Relaxed structures: La2Pd2GeAs

Hydrostatic pressure was applied to La2Pd2GeAs. The atoms and the lattice relaxed at each pressure.

La2Pd2GeAs (P-6m2), relaxed in AM05 (Quantum ESPRESSO):
{"group": "P-6m2", "cell": {"a": 4.344, "c": 8.103}, "sites": [["As", "1c", "1/3", "2/3", 0], ["Ge", "1b", 0, 0, 0.5], ["La", "2i", "2/3", "1/3", 0.2478], ["Pd", "1a", 0, 0, 0], ["Pd", "1d", "1/3", "2/3", 0.5]]}

La2Pd2GeAs (P-6m2), relaxed in BEEF-vdW (VASP):
{"group": "P-6m2", "cell": {"a": 4.438, "c": 8.197}, "sites": [["As", "1c", "1/3", "2/3", 0], ["Ge", "1b", 0, 0, 0.5], ["La", "2i", "2/3", "1/3", 0.2471], ["Pd", "1a", 0, 0, 0], ["Pd", "1d", "1/3", "2/3", 0.5]]}

La2Pd2GeAs (P-6m2), relaxed in r2SCAN+D3(BJ)-ATM+SOC (our DFT code):
{"group": "P-6m2", "cell": {"a": 4.358, "c": 8.226}, "sites": [["As", "1c", "1/3", "2/3", 0], ["Ge", "1b", 0, 0, 0.5], ["La", "2i", "2/3", "1/3", 0.2481], ["Pd", "1a", 0, 0, 0], ["Pd", "1d", "1/3", "2/3", 0.5]]}

La2Pd2GeAs (P-6m2), relaxed in HSEsol+SOC (our DFT code):
{"group": "P-6m2", "cell": {"a": 4.327, "c": 8.177}, "sites": [["As", "1c", "1/3", "2/3", 0], ["Ge", "1b", 0, 0, 0.5], ["La", "2i", "2/3", "1/3", 0.2466], ["Pd", "1a", 0, 0, 0], ["Pd", "1d", "1/3", "2/3", 0.5]]}

La2Pd2GeAs (P-6m2), relaxed in HSE06 (our DFT code):
{"group": "P-6m2", "cell": {"a": 4.365, "c": 8.269}, "sites": [["As", "1c", "1/3", "2/3", 0], ["Ge", "1b", 0, 0, 0.5], ["La", "2i", "2/3", "1/3", 0.2469], ["Pd", "1a", 0, 0, 0], ["Pd", "1d", "1/3", "2/3", 0.5]]}

La2Pd2GeAs (P-6m2), at 1 GPa, relaxed in r2SCAN (our DFT code):
{"group": "P-6m2", "cell": {"a": 4.359, "c": 8.24}, "sites": [["As", "1c", "1/3", "2/3", 0], ["Ge", "1b", 0, 0, 0.5], ["La", "2i", "2/3", "1/3", 0.2479], ["Pd", "1a", 0, 0, 0], ["Pd", "1d", "1/3", "2/3", 0.5]]}

La2Pd2GeAs (P-6m2), at 1 GPa, relaxed in PBEsol (our DFT code):
{"group": "P-6m2", "cell": {"a": 4.331, "c": 8.042}, "sites": [["As", "1c", "1/3", "2/3", 0], ["Ge", "1b", 0, 0, 0.5], ["La", "2i", "2/3", "1/3", 0.2474], ["Pd", "1a", 0, 0, 0], ["Pd", "1d", "1/3", "2/3", 0.5]]}

La2Pd2GeAs (P-6m2), at 1 GPa, relaxed in BEEF-vdW (VASP):
{"group": "P-6m2", "cell": {"a": 4.428, "c": 8.133}, "sites": [["As", "1c", "1/3", "2/3", 0], ["Ge", "1b", 0, 0, 0.5], ["La", "2i", "2/3", "1/3", 0.247], ["Pd", "1a", 0, 0, 0], ["Pd", "1d", "1/3", "2/3", 0.5]]}

La2Pd2GeAs (P-6m2), at 1 GPa, relaxed in r2SCAN+D3(BJ)-ATM+SOC (our DFT code):
{"group": "P-6m2", "cell": {"a": 4.349, "c": 8.176}, "sites": [["As", "1c", "1/3", "2/3", 0], ["Ge", "1b", 0, 0, 0.5], ["La", "2i", "2/3", "1/3", 0.248], ["Pd", "1a", 0, 0, 0], ["Pd", "1d", "1/3", "2/3", 0.5]]}

La2Pd2GeAs (P-6m2), at 1 GPa, relaxed in HSEsol+SOC (our DFT code):
{"group": "P-6m2", "cell": {"a": 4.319, "c": 8.121}, "sites": [["As", "1c", "1/3", "2/3", 0], ["Ge", "1b", 0, 0, 0.5], ["La", "2i", "2/3", "1/3", 0.246], ["Pd", "1a", 0, 0, 0], ["Pd", "1d", "1/3", "2/3", 0.5]]}

La2Pd2GeAs (P-6m2), at 1 GPa, relaxed in HSE06 (our DFT code):
{"group": "P-6m2", "cell": {"a": 4.355, "c": 8.215}, "sites": [["As", "1c", "1/3", "2/3", 0], ["Ge", "1b", 0, 0, 0.5], ["La", "2i", "2/3", "1/3", 0.2465], ["Pd", "1a", 0, 0, 0], ["Pd", "1d", "1/3", "2/3", 0.5]]}

La2Pd2GeAs (P-6m2), at 1 GPa, relaxed in rev-vdW-DF2 (CP2K):
{"group": "P-6m2", "cell": {"a": 4.399, "c": 8.154}, "sites": [["As", "1c", "1/3", "2/3", 0], ["Ge", "1b", 0, 0, 0.5], ["La", "2i", "2/3", "1/3", 0.247], ["Pd", "1a", 0, 0, 0], ["Pd", "1d", "1/3", "2/3", 0.5]]}

La2Pd2GeAs (P-6m2), at 2 GPa, relaxed in r2SCAN (our DFT code):
{"group": "P-6m2", "cell": {"a": 4.349, "c": 8.191}, "sites": [["As", "1c", "1/3", "2/3", 0], ["Ge", "1b", 0, 0, 0.5], ["La", "2i", "2/3", "1/3", 0.2479], ["Pd", "1a", 0, 0, 0], ["Pd", "1d", "1/3", "2/3", 0.5]]}

La2Pd2GeAs (P-6m2), at 2 GPa, relaxed in PBEsol (our DFT code):
{"group": "P-6m2", "cell": {"a": 4.324, "c": 7.984}, "sites": [["As", "1c", "1/3", "2/3", 0], ["Ge", "1b", 0, 0, 0.5], ["La", "2i", "2/3", "1/3", 0.2474], ["Pd", "1a", 0, 0, 0], ["Pd", "1d", "1/3", "2/3", 0.5]]}

La2Pd2GeAs (P-6m2), at 2 GPa, relaxed in BEEF-vdW (VASP):
{"group": "P-6m2", "cell": {"a": 4.419, "c": 8.07}, "sites": [["As", "1c", "1/3", "2/3", 0], ["Ge", "1b", 0, 0, 0.5], ["La", "2i", "2/3", "1/3", 0.2469], ["Pd", "1a", 0, 0, 0], ["Pd", "1d", "1/3", "2/3", 0.5]]}

La2Pd2GeAs (P-6m2), at 2 GPa, relaxed in r2SCAN+D3(BJ)-ATM+SOC (our DFT code):
{"group": "P-6m2", "cell": {"a": 4.34, "c": 8.127}, "sites": [["As", "1c", "1/3", "2/3", 0], ["Ge", "1b", 0, 0, 0.5], ["La", "2i", "2/3", "1/3", 0.2479], ["Pd", "1a", 0, 0, 0], ["Pd", "1d", "1/3", "2/3", 0.5]]}

La2Pd2GeAs (P-6m2), at 2 GPa, relaxed in HSEsol+SOC (our DFT code):
{"group": "P-6m2", "cell": {"a": 4.311, "c": 8.07}, "sites": [["As", "1c", "1/3", "2/3", 0], ["Ge", "1b", 0, 0, 0.5], ["La", "2i", "2/3", "1/3", 0.2457], ["Pd", "1a", 0, 0, 0], ["Pd", "1d", "1/3", "2/3", 0.5]]}

La2Pd2GeAs (P-6m2), at 2 GPa, relaxed in HSE06 (our DFT code):
{"group": "P-6m2", "cell": {"a": 4.348, "c": 8.16}, "sites": [["As", "1c", "1/3", "2/3", 0], ["Ge", "1b", 0, 0, 0.5], ["La", "2i", "2/3", "1/3", 0.246], ["Pd", "1a", 0, 0, 0], ["Pd", "1d", "1/3", "2/3", 0.5]]}

La2Pd2GeAs (P-6m2), at 2 GPa, relaxed in rev-vdW-DF2 (CP2K):
{"group": "P-6m2", "cell": {"a": 4.39, "c": 8.1}, "sites": [["As", "1c", "1/3", "2/3", 0], ["Ge", "1b", 0, 0, 0.5], ["La", "2i", "2/3", "1/3", 0.247], ["Pd", "1a", 0, 0, 0], ["Pd", "1d", "1/3", "2/3", 0.5]]}

La2Pd2GeAs (P-6m2), at 4 GPa, relaxed in r2SCAN (our DFT code):
{"group": "P-6m2", "cell": {"a": 4.333, "c": 8.094}, "sites": [["As", "1c", "1/3", "2/3", 0], ["Ge", "1b", 0, 0, 0.5], ["La", "2i", "2/3", "1/3", 0.2478], ["Pd", "1a", 0, 0, 0], ["Pd", "1d", "1/3", "2/3", 0.5]]}

La2Pd2GeAs (P-6m2), at 4 GPa, relaxed in PBEsol (our DFT code):
{"group": "P-6m2", "cell": {"a": 4.312, "c": 7.871}, "sites": [["As", "1c", "1/3", "2/3", 0], ["Ge", "1b", 0, 0, 0.5], ["La", "2i", "2/3", "1/3", 0.2473], ["Pd", "1a", 0, 0, 0], ["Pd", "1d", "1/3", "2/3", 0.5]]}

La2Pd2GeAs (P-6m2), at 4 GPa, relaxed in AM05 (Quantum ESPRESSO):
{"group": "P-6m2", "cell": {"a": 4.317, "c": 7.869}, "sites": [["As", "1c", "1/3", "2/3", 0], ["Ge", "1b", 0, 0, 0.5], ["La", "2i", "2/3", "1/3", 0.2478], ["Pd", "1a", 0, 0, 0], ["Pd", "1d", "1/3", "2/3", 0.5]]}

La2Pd2GeAs (P-6m2), at 4 GPa, relaxed in BEEF-vdW (VASP):
{"group": "P-6m2", "cell": {"a": 4.403, "c": 7.947}, "sites": [["As", "1c", "1/3", "2/3", 0], ["Ge", "1b", 0, 0, 0.5], ["La", "2i", "2/3", "1/3", 0.2468], ["Pd", "1a", 0, 0, 0], ["Pd", "1d", "1/3", "2/3", 0.5]]}

La2Pd2GeAs (P-6m2), at 4 GPa, relaxed in r2SCAN+D3(BJ)-ATM+SOC (our DFT code):
{"group": "P-6m2", "cell": {"a": 4.324, "c": 8.031}, "sites": [["As", "1c", "1/3", "2/3", 0], ["Ge", "1b", 0, 0, 0.5], ["La", "2i", "2/3", "1/3", 0.2478], ["Pd", "1a", 0, 0, 0], ["Pd", "1d", "1/3", "2/3", 0.5]]}

La2Pd2GeAs (P-6m2), at 4 GPa, relaxed in HSEsol+SOC (our DFT code):
{"group": "P-6m2", "cell": {"a": 4.297, "c": 7.975}, "sites": [["As", "1c", "1/3", "2/3", 0], ["Ge", "1b", 0, 0, 0.5], ["La", "2i", "2/3", "1/3", 0.2453], ["Pd", "1a", 0, 0, 0], ["Pd", "1d", "1/3", "2/3", 0.5]]}

La2Pd2GeAs (P-6m2), at 4 GPa, relaxed in HSE06 (our DFT code):
{"group": "P-6m2", "cell": {"a": 4.331, "c": 8.061}, "sites": [["As", "1c", "1/3", "2/3", 0], ["Ge", "1b", 0, 0, 0.5], ["La", "2i", "2/3", "1/3", 0.2454], ["Pd", "1a", 0, 0, 0], ["Pd", "1d", "1/3", "2/3", 0.5]]}

La2Pd2GeAs (P-6m2), at 4 GPa, relaxed in rev-vdW-DF2 (CP2K):
{"group": "P-6m2", "cell": {"a": 4.374, "c": 7.998}, "sites": [["As", "1c", "1/3", "2/3", 0], ["Ge", "1b", 0, 0, 0.5], ["La", "2i", "2/3", "1/3", 0.2471], ["Pd", "1a", 0, 0, 0], ["Pd", "1d", "1/3", "2/3", 0.5]]}
